Relaxed structures: MnZn

Films of MnZn with (110) faces were cut to different thicknesses. Each has the bulk's composition, and bare surfaces. The in-plane lattice was held at the bulk's, and all atoms relaxed.

The (110) surface of MnZn (Pm-3m), 4.2 Å film, spin-polarized, not the ground state, relaxed in PBE (GPAW):
4
Lattice="2.9869 0 0 0 4.2241 0 0 0 15.1193" pbc="T T F"
Zn 1.493 0 6.212
Mn 0 2.112 6.691
Mn 0 0 8.428
Zn 1.493 2.112 8.907

The (110) surface of MnZn (Pm-3m), 4.2 Å film, spin-polarized, not the ground state, relaxed in LDA (SIESTA):
4
Lattice="2.8898 0 0 0 4.0868 0 0 0 15.1193" pbc="T T F"
Zn 1.445 0 6.198
Mn 0 2.043 6.879
Mn 0 0 8.24
Zn 1.445 2.043 8.921

The (110) surface of MnZn (Pm-3m), 8.5 Å film, spin-polarized, not the ground state, relaxed in PBE (GPAW):
8
Lattice="2.9869 0 0 0 4.2241 0 0 0 19.3579" pbc="T T F"
Zn 1.493 0 6.287
Mn 0 2.112 6.584
Mn 0 0 8.499
Zn 1.493 2.112 8.733
Zn 1.493 0 10.625
Mn 0 2.112 10.859
Mn 0 0 12.774
Zn 1.493 2.112 13.071

The (110) surface of MnZn (Pm-3m), 8.5 Å film, spin-polarized, not the ground state, relaxed in LDA (SIESTA):
8
Lattice="2.8898 0 0 0 4.0868 0 0 0 19.3579" pbc="T T F"
Zn 1.445 0 6.369
Mn 0 2.043 6.769
Mn 0 0 8.474
Zn 1.445 2.043 8.826
Zn 1.445 0 10.532
Mn 0 2.043 10.884
Mn 0 0 12.589
Zn 1.445 2.043 12.989

The (110) surface of MnZn (Pm-3m), 12.7 Å film, spin-polarized, not the ground state, relaxed in PBE (GPAW):
12
Lattice="2.9869 0 0 0 4.2241 0 0 0 23.5966" pbc="T T F"
Zn 1.493 0 6.332
Mn 0 2.112 6.558
Mn 0 0 8.549
Zn 1.493 2.112 8.684
Zn 1.493 0 10.684
Mn 0 2.112 10.787
Mn 0 0 12.81
Zn 1.493 2.112 12.913
Zn 1.493 0 14.913
Mn 0 2.112 15.047
Mn 0 0 17.038
Zn 1.493 2.112 17.264

The (110) surface of MnZn (Pm-3m), 12.7 Å film, spin-polarized, not the ground state, relaxed in LDA (SIESTA):
12
Lattice="2.8898 0 0 0 4.0868 0 0 0 23.5966" pbc="T T F"
Zn 1.445 0 6.511
Mn 0 2.043 6.804
Mn 0 0 8.612
Zn 1.445 2.043 8.836
Zn 1.445 0 10.673
Mn 0 2.043 10.864
Mn 0 0 12.733
Zn 1.445 2.043 12.924
Zn 1.445 0 14.761
Mn 0 2.043 14.985
Mn 0 0 16.792
Zn 1.445 2.043 17.086

The (110) surface of MnZn (Pm-3m), 17.0 Å film, spin-polarized, not the ground state, relaxed in PBE (GPAW):
16
Lattice="2.9869 0 0 0 4.2241 0 0 0 27.8352" pbc="T T F"
Zn 1.493 0 6.377
Mn 0 2.112 6.515
Mn 0 0 8.59
Zn 1.493 2.112 8.65
Zn 1.493 0 10.721
Mn 0 2.112 10.759
Mn 0 0 12.849
Zn 1.493 2.112 12.87
Zn 1.493 0 14.965
Mn 0 2.112 14.986
Mn 0 0 17.076
Zn 1.493 2.112 17.115
Zn 1.493 0 19.186
Mn 0 2.112 19.246
Mn 0 0 21.32
Zn 1.493 2.112 21.458

The (110) surface of MnZn (Pm-3m), 17.0 Å film, spin-polarized, not the ground state, relaxed in LDA (SIESTA):
16
Lattice="2.8898 0 0 0 4.0868 0 0 0 27.8352" pbc="T T F"
Zn 1.445 0 6.618
Mn 0 2.043 6.861
Mn 0 0 8.718
Zn 1.445 2.043 8.886
Zn 1.445 0 10.783
Mn 0 2.043 10.908
Mn 0 0 12.846
Zn 1.445 2.043 12.948
Zn 1.445 0 14.887
Mn 0 2.043 14.989
Mn 0 0 16.927
Zn 1.445 2.043 17.052
Zn 1.445 0 18.949
Mn 0 2.043 19.117
Mn 0 0 20.974
Zn 1.445 2.043 21.217
